Relaxed structures: Ag2PdSn

In Ag2PdSn, one Pd atom in 9 was replaced by Li, Cd or In. All runs used one cell of 36 atoms, in which the atoms and the lattice relaxed.

Ag2PdSn (P-6m2), relaxed in r2SCAN:
{"group": "P-6m2", "cell": {"a": 3.056, "c": 9.291}, "sites": [["Ag", "2i", "2/3", "1/3", 0.2667], ["Pd", "1b", 0, 0, 0.5], ["Sn", "1a", 0, 0, 0]]}

Ag2PdSn (P-6m2), relaxed in PBEsol:
{"group": "P-6m2", "cell": {"a": 3.014, "c": 9.206}, "sites": [["Ag", "2i", "2/3", "1/3", 0.2651], ["Pd", "1b", 0, 0, 0.5], ["Sn", "1a", 0, 0, 0]]}

Ag2PdSn (P-6m2), relaxed in HISS:
{"group": "P-6m2", "cell": {"a": 3.078, "c": 9.252}, "sites": [["Ag", "2i", "2/3", "1/3", 0.2651], ["Pd", "1b", 0, 0, 0.5], ["Sn", "1a", 0, 0, 0]]}

Ag2PdSn (P-6m2), relaxed in HSE06:
{"group": "P-6m2", "cell": {"a": 3.08, "c": 9.268}, "sites": [["Ag", "2i", "2/3", "1/3", 0.2657], ["Pd", "1b", 0, 0, 0.5], ["Sn", "1a", 0, 0, 0]]}

Li substituting for Pd in Ag2PdSn (P-6m2), 1 in 9, relaxed in r2SCAN:
{"group": "P-6m2", "cell": {"a": 9.16, "c": 9.319}, "sites": [["Ag", "6n", 0.2201, 0.11, 0.2701], ["Ag", "6n", 0.221, 0.442, 0.2681], ["Ag", "6n", 0.5558, 0.1117, 0.265], ["Li", "1b", 0, 0, 0.5], ["Pd", "1d", "1/3", "2/3", 0.5], ["Pd", "1f", "2/3", "1/3", 0.5], ["Pd", "6m", 0.3382, 0.0025, 0.5], ["Sn", "1a", 0, 0, 0], ["Sn", "1c", "1/3", "2/3", 0], ["Sn", "1e", "2/3", "1/3", 0], ["Sn", "6l", 0.0005, 0.3337, 0]]}

Li substituting for Pd in Ag2PdSn (P-6m2), 1 in 9, relaxed in PBEsol:
{"group": "P-6m2", "cell": {"a": 9.046, "c": 9.22}, "sites": [["Ag", "6n", 0.2207, 0.1103, 0.2689], ["Ag", "6n", 0.2212, 0.4424, 0.2661], ["Ag", "6n", 0.5559, 0.1119, 0.263], ["Li", "1b", 0, 0, 0.5], ["Pd", "1d", "1/3", "2/3", 0.5], ["Pd", "1f", "2/3", "1/3", 0.5], ["Pd", "6m", 0.3391, 0.0018, 0.5], ["Sn", "1a", 0, 0, 0], ["Sn", "1c", "1/3", "2/3", 0], ["Sn", "1e", "2/3", "1/3", 0], ["Sn", "6l", 0.0003, 0.3334, 0]]}

Li substituting for Pd in Ag2PdSn (P-6m2), 1 in 9, relaxed in HSE06:
{"group": "P-6m2", "cell": {"a": 9.259, "c": 9.244}, "sites": [["Ag", "6n", 0.2215, 0.4429, 0.2659], ["Ag", "6n", 0.2217, 0.1109, 0.2669], ["Ag", "6n", 0.5559, 0.1117, 0.264], ["Li", "1b", 0, 0, 0.5], ["Pd", "1d", "1/3", "2/3", 0.5], ["Pd", "1f", "2/3", "1/3", 0.5], ["Pd", "6m", 0.3365, 0.0018, 0.5], ["Sn", "1a", 0, 0, 0], ["Sn", "1c", "1/3", "2/3", 0], ["Sn", "1e", "2/3", "1/3", 0], ["Sn", "6l", 0.0005, 0.3341, 0]]}

Cd substituting for Pd in Ag2PdSn (P-6m2), 1 in 9, relaxed in r2SCAN:
{"group": "P-6m2", "cell": {"a": 9.147, "c": 9.398}, "sites": [["Ag", "6n", 0.2225, 0.4451, 0.2675], ["Ag", "6n", 0.2289, 0.1145, 0.2627], ["Ag", "6n", 0.5554, 0.1108, 0.2686], ["Cd", "1b", 0, 0, 0.5], ["Pd", "1d", "1/3", "2/3", 0.5], ["Pd", "1f", "2/3", "1/3", 0.5], ["Pd", "6m", 0.0003, 0.3313, 0.5], ["Sn", "1a", 0, 0, 0], ["Sn", "1c", "1/3", "2/3", 0], ["Sn", "1e", "2/3", "1/3", 0], ["Sn", "6l", 0.0005, 0.3346, 0]]}

Cd substituting for Pd in Ag2PdSn (P-6m2), 1 in 9, relaxed in PBEsol:
{"group": "P-6m2", "cell": {"a": 9.036, "c": 9.287}, "sites": [["Ag", "6n", 0.2224, 0.4448, 0.2659], ["Ag", "6n", 0.2282, 0.1141, 0.2625], ["Ag", "6n", 0.5557, 0.1115, 0.2656], ["Cd", "1b", 0, 0, 0.5], ["Pd", "1d", "1/3", "2/3", 0.5], ["Pd", "1f", "2/3", "1/3", 0.5], ["Pd", "6m", 0.0001, 0.3341, 0.5], ["Sn", "1a", 0, 0, 0], ["Sn", "1c", "1/3", "2/3", 0], ["Sn", "1e", "2/3", "1/3", 0], ["Sn", "6l", 0.0006, 0.3344, 0]]}

Cd substituting for Pd in Ag2PdSn (P-6m2), 1 in 9, relaxed in HSE06:
{"group": "P-6m2", "cell": {"a": 9.208, "c": 9.395}, "sites": [["Ag", "6n", 0.2226, 0.4451, 0.2661], ["Ag", "6n", 0.2287, 0.1144, 0.2599], ["Ag", "6n", 0.5551, 0.1102, 0.268], ["Cd", "1b", 0, 0, 0.5], ["Pd", "1d", "1/3", "2/3", 0.5], ["Pd", "1f", "2/3", "1/3", 0.5], ["Pd", "6m", 0.0001, 0.3286, 0.5], ["Sn", "1a", 0, 0, 0], ["Sn", "1c", "1/3", "2/3", 0], ["Sn", "1e", "2/3", "1/3", 0], ["Sn", "6l", 0.0005, 0.3353, 0]]}

In substituting for Pd in Ag2PdSn (P-6m2), 1 in 9, relaxed in r2SCAN:
{"group": "P-6m2", "cell": {"a": 9.13, "c": 9.449}, "sites": [["Ag", "6n", 0.2233, 0.4465, 0.2677], ["Ag", "6n", 0.2301, 0.115, 0.26], ["Ag", "6n", 0.5548, 0.1097, 0.2718], ["In", "1b", 0, 0, 0.5], ["Pd", "1d", "1/3", "2/3", 0.5], ["Pd", "1f", "2/3", "1/3", 0.5], ["Pd", "6m", 0.0011, 0.3257, 0.5], ["Sn", "1a", 0, 0, 0], ["Sn", "1c", "1/3", "2/3", 0], ["Sn", "1e", "2/3", "1/3", 0], ["Sn", "6l", 0.0005, 0.3353, 0]]}

In substituting for Pd in Ag2PdSn (P-6m2), 1 in 9, relaxed in PBEsol:
{"group": "P-6m2", "cell": {"a": 9.024, "c": 9.326}, "sites": [["Ag", "6n", 0.223, 0.4459, 0.2658], ["Ag", "6n", 0.2294, 0.1147, 0.2605], ["Ag", "6n", 0.5554, 0.1108, 0.2677], ["In", "1b", 0, 0, 0.5], ["Pd", "1d", "1/3", "2/3", 0.5], ["Pd", "1f", "2/3", "1/3", 0.5], ["Pd", "6m", 0.0008, 0.3306, 0.5], ["Sn", "1a", 0, 0, 0], ["Sn", "1c", "1/3", "2/3", 0], ["Sn", "1e", "2/3", "1/3", 0], ["Sn", "6l", 0.0006, 0.335, 0]]}

In substituting for Pd in Ag2PdSn (P-6m2), 1 in 9, relaxed in HISS:
{"group": "P-6m2", "cell": {"a": 9.188, "c": 9.42}, "sites": [["Ag", "6n", 0.2232, 0.4463, 0.2652], ["Ag", "6n", 0.228, 0.114, 0.2559], ["Ag", "6n", 0.5543, 0.1086, 0.2711], ["In", "1b", 0, 0, 0.5], ["Pd", "1d", "1/3", "2/3", 0.5], ["Pd", "1f", "2/3", "1/3", 0.5], ["Pd", "6m", 0.0008, 0.3203, 0.5], ["Sn", "1a", 0, 0, 0], ["Sn", "1c", "1/3", "2/3", 0], ["Sn", "1e", "2/3", "1/3", 0], ["Sn", "6l", 0.0001, 0.3366, 0]]}

In substituting for Pd in Ag2PdSn (P-6m2), 1 in 9, relaxed in HSE06:
{"group": "P-6m2", "cell": {"a": 9.194, "c": 9.443}, "sites": [["Ag", "6n", 0.2233, 0.4466, 0.2662], ["Ag", "6n", 0.2293, 0.1146, 0.2569], ["Ag", "6n", 0.5544, 0.1088, 0.2719], ["In", "1b", 0, 0, 0.5], ["Pd", "1d", "1/3", "2/3", 0.5], ["Pd", "1f", "2/3", "1/3", 0.5], ["Pd", "6m", 0.001, 0.3213, 0.5], ["Sn", "1a", 0, 0, 0], ["Sn", "1c", "1/3", "2/3", 0], ["Sn", "1e", "2/3", "1/3", 0], ["Sn", "6l", 0.0003, 0.3363, 0]]}
